ScTaS4 (P2/m)

The starting structure is a calculated one from the Alexandria database (agm005813720).

How was it computed?
Structure relaxed by HSE06+D3 in the program VASP. Also run on that structure: r2SCAN-L (VASP) and the hybrid sX-LDA (VASP). Relaxed separately: r2SCAN+D3(BJ) (VASP).

Computing times, on virtual CPUs of a shared Intel Xeon server
Method | k-points | One run
HSE06+D3 (VASP) | 3×4×3 | 6.8 min on 4 CPUs
r2SCAN+D3(BJ) (VASP) | 6×10×6 | 2 min on 2 CPUs
r2SCAN-L (VASP) | 6×10×6 | 2.4 min on 1 CPU
sX-LDA (VASP) | 3×6×4 | 6 min on 16 CPUs
One run is the wall time to compute the 6-atom cell from scratch, at fixed geometry with those k-points, plus any analysis of its bands, orbitals and charges, which differs between methods. Semilocal runs correct the energies, forces and stresses of HSE06+D3 (VASP) for a coarse k-mesh, and a single run's time leaves them out.

The formation energy's elemental references include the S8 molecule. HSE06+D3 (VASP): In tests on layered crystals, this functional mostly had a layer's own lattice within 1%, but put the layers 2 to 3% too far apart. r2SCAN-L is an orbital-free form of r2SCAN, which takes the density's Laplacian in place of the kinetic energy density. r2SCAN-L typically makes a semiconductor's gap 0.8 eV too narrow. sX-LDA is the LDA with full exact exchange under Thomas-Fermi (exponential) screening. This is VASP's form of it, with one range for all crystals, so its errors needn't be those of other published forms. sX-LDA typically makes a semiconductor's gap 0.5 eV too narrow. The HSE06+D3 k-mesh is coarse, which can put its gap about 0.05 eV off.

Where are the atoms?
data_ScTaS4
_symmetry_space_group_name_H-M 'P2/m'
_symmetry_Int_Tables_number 10
_cell_length_a 5.912
_cell_length_b 3.531
_cell_length_c 6.199
_cell_angle_alpha 90
_cell_angle_beta 90.03
_cell_angle_gamma 90
loop_
_atom_site_label
_atom_site_fract_x
_atom_site_fract_y
_atom_site_fract_z
S1 0.2417 0 0.3459
S2 0.761 0.5 0.1846
Sc1 0 0 0
Ta1 0 0.5 0.5

What does the calculation predict?
Property | HSE06+D3 | r2SCAN+D3(BJ) | r2SCAN-L | sX-LDA
Band gap (eV) | 0.74 | 0.29 | 0.31 | 0.31
Formation energy (eV/atom) | n/a | −1.592 | n/a | n/a
Volume per atom (Å³) | 21.57 | 21.06 | n/a | n/a

In HSE06+D3 the valence edge is mainly S p. Rev-vdW-DF2 in the program VASP disagrees on the band gap, giving 0.00 eV. LDA in the program GPAW disagrees on the band gap, giving 0.02 eV.